Tetragonal Cd2Be3O5 from first principles

This crystal was built from Cd2Zn3Te5 (I-4m2; itself made from ZnTe by substitution) by replacing Zn by Be, then replacing Te by O.

The geometry is from HSE06 (VASP, 520 eV cutoff) under symmetry constraints. Single-point runs followed with MS0 (VASP). Values from r2SCAN (VASP) and the machine-learned potential MACE-MPA-0 follow a separate relaxation.

Computing times, on virtual CPUs of a shared AMD EPYC server
Method | k-points | One run
HSE06 (VASP) | 5×5×5 | 17 min on 16 CPUs
r2SCAN (VASP) | 9×9×9 | 3.7 min on 2 CPUs
MS0 (VASP) | 9×9×9 | 6.6 min on 1 CPU
revTPSS (VASP) | 9×9×9 | 9.2 min on 1 CPU
HSE12s (VASP) | 5×5×5 | 12 min on 16 CPUs
MACE-MPA-0 | n/a | under 1 s on 1 CPU
One run is the wall time to compute the 10-atom cell from scratch, at fixed geometry with those k-points, plus any analysis of its bands, orbitals and charges, which differs between methods. Semilocal runs correct the energies, forces and stresses of HSE06 (VASP) for a coarse k-mesh, and a single run's time leaves them out.

MS0 is the first meta-GGA “made simple”. MS0 typically makes a semiconductor's gap 0.6 eV too narrow. The HSE06 k-mesh is coarse, which can put its gap about 0.05 eV off.

data_Cd2Be3O5
_symmetry_space_group_name_H-M 'I-4m2'
_symmetry_Int_Tables_number 119
_cell_length_a 2.938
_cell_length_b 2.938
_cell_length_c 22.945
_cell_angle_alpha 90
_cell_angle_beta 90
_cell_angle_gamma 90
loop_
_atom_site_label
_atom_site_fract_x
_atom_site_fract_y
_atom_site_fract_z
Be1 0 0 0.5
Be2 0 0 0.2872
Cd1 0 0 0.1065
O1 0.5 0 0.0371
O2 0 0.5 0.1757
O3 0.5 0 0.25

Be has 4 O at 1.70 Å; Cd has 4 O at 2.16 to 2.17 Å.

Band gap (eV): HSE06 gives 2.82, r2SCAN gives 1.70, MS0 gives 1.75
Formation energy (eV/atom): HSE06 gives −1.923, r2SCAN gives −2.073, MACE-MPA-0 gives −1.985
Volume per atom (Å³): HSE06 gives 9.90, r2SCAN gives 9.94, MACE-MPA-0 gives 10.22
Bulk modulus (GPa): MACE-MPA-0 gives 148
Harmonic-mean electron mass (m_e): HSE06 gives 0.372, r2SCAN gives 0.332, MS0 gives 0.333

In HSE06 the gap is direct; the valence edge is mainly O p; the conduction edge is mainly Cd s, O p and O s.

At 0 K, MACE-MPA-0 finds no imaginary vibration in a supercell of 40 atoms.